Computed properties of CuAl2Ru2 (P4/m)

CuAl2Ru2 was derived from CuAl4 (C2/m; itself made from Al by substitution) by making a 1 + 1 superlattice of Al and Ru (010) planes ({110} on the underlying cubic axes).

Method
Structure relaxed by r2SCAN in the program VASP. Also run on that structure: LDA (GPAW). Relaxed separately: PBEsol (VASP) and the machine-learned potential PET-OMAD-S.

Computing times, on virtual CPUs of a shared Intel Xeon server
Method | k-points | One run
r2SCAN (VASP) | 12×5×4 | not given
r2SCAN (GPAW) | 12×5×4 | 2.7 min on 8 CPUs
PBEsol (VASP) | 12×5×4 | not given
LDA (GPAW) | 12×5×4 | 3.7 min on 2 CPUs
OFR2 (VASP) | 12×5×4 | not given
SCAN (VASP) | 12×5×4 | not given
PET-OMAD-S | n/a | under 1 s on 1 CPU
PBEsol+DMFT (w2dynamics) | 12×6×6 | not given
One run is the wall time to compute the 10-atom cell from scratch, at fixed geometry with those k-points, plus any analysis of its bands, orbitals and charges, which differs between methods. DMFT's k-points and times are for primitive cells, which can have fewer atoms, and one run covers its bands and all the iterations of its loop.

The cell's proportions changed by 44% as it relaxed. The density of states is a broadened average over interpolated bands, and can be 20% or more from the value at the Fermi level itself.

Structure
Tetragonal, P4/m (No. 83), with a = 6.562 Å, c = 3.055 Å
Ru 4j (0.382, 0.200, 0)
Al 4k (0.103, 0.319, 1/2)
Cu 1a (0, 0, 0), 1d (1/2, 1/2, 1/2)

Stability
At 0 K, PET-OMAD-S finds no imaginary vibration in a supercell of 20 atoms.

Properties
Property | Method and value
Formation energy (eV/atom) | r2SCAN gives −0.467, PBEsol gives −0.394, PET-OMAD-S gives −0.389
Volume per atom (Å³) | r2SCAN gives 13.16, PBEsol gives 13.05, PET-OMAD-S gives 13.00
Bulk modulus (GPa) | PET-OMAD-S gives 184
Density of states within 0.4 eV of E_F (states/eV per atom) | r2SCAN gives 0.60, PBEsol gives 0.64, LDA gives 0.66

It has no band gap in r2SCAN, and the states at the Fermi level are mainly Ru d. Dynamical mean-field theory (PBEsol+DMFT in w2dynamics; U = 9.4 eV and J = 0.98 eV on Cu d; U = 4.7 eV and J = 0.62 eV on Ru d) describes the paramagnet at 600 K. Such results depend on U and J. The paramagnet is a Fermi liquid. It has a mass enhancement of 1.2 and no large unscreened d moment.